Cubic Zr3SnH from first principles

Zr3SnH was derived from Ti3SnH (Pm-3m) by replacing Ti by Zr.

We optimised the atoms and lattice with plane-wave r2SCAN, keeping the symmetry. For comparison we relaxed it with the hybrid HSE06.

Computing times, on virtual CPUs of a shared AMD EPYC server
Method | k-points | One run
r2SCAN | 8×8×8 | 22 s on 1 CPU
r2SCAN+SOC | 8×8×8 | 26 s on 1 CPU
HSE06 | 7×7×7 | 30 s on 2 CPUs
One run is the wall time to compute the 5-atom cell from scratch, at fixed geometry with those k-points, plus any analysis of its bands, orbitals and charges, which differs between methods.

The plasma energy is the unscreened one, from the bands' slopes on the Fermi surface, which was sampled on a fine grid of its own, and not on the k-mesh. It is not the plasmon's energy, which is shifted by transitions between bands. Among metals that have been measured, Drude fits to optical data mostly come within 10% of such values for simple and noble metals. They are up to about 40% lower for transition metals and their compounds, and lower still for strongly correlated ones. The product ρλ of resistivity and mean free path follows from the Fermi surface alone, which was sampled on a fine grid of its own, and not on the k-mesh. It assumes one mean free path λ for all electrons, and gives neither ρ nor λ by itself. The smaller it is, the less resistivity a thin film's or wire's surfaces add. As a guide to real films it is rough: among metals that have been measured, fits to resistivity against thickness match it for some, and are larger for most, at times tenfold. HSE06 tends to make a metal's bands too wide and its moments too large, so a GGA is often nearer to measurement.

data_Zr3SnH
_symmetry_space_group_name_H-M 'Pm-3m'
_symmetry_Int_Tables_number 221
_cell_length_a 4.481
_cell_length_b 4.481
_cell_length_c 4.481
_cell_angle_alpha 90
_cell_angle_beta 90
_cell_angle_gamma 90
loop_
_atom_site_label
_atom_site_fract_x
_atom_site_fract_y
_atom_site_fract_z
H1 0.5 0.5 0.5
Zr1 0 0.5 0.5
Sn1 0 0 0

Method | Formation energy (eV/atom) | Volume per atom (Å³) | Drude plasma energy (mean over directions), in eV | Resistivity times mean free path, ρλ (mean over directions), in 10⁻¹⁶ Ω m²
r2SCAN | −0.508 | 18.00 | 3.68 | 11.4
HSE06 | −0.511 | 17.89 | n/a | n/a

It has no band gap in r2SCAN, and the states at the Fermi level are mainly Zr d. It has none in HSE06 either.

At 0 K, PBEsol in a DFT program finds it unstable against strain.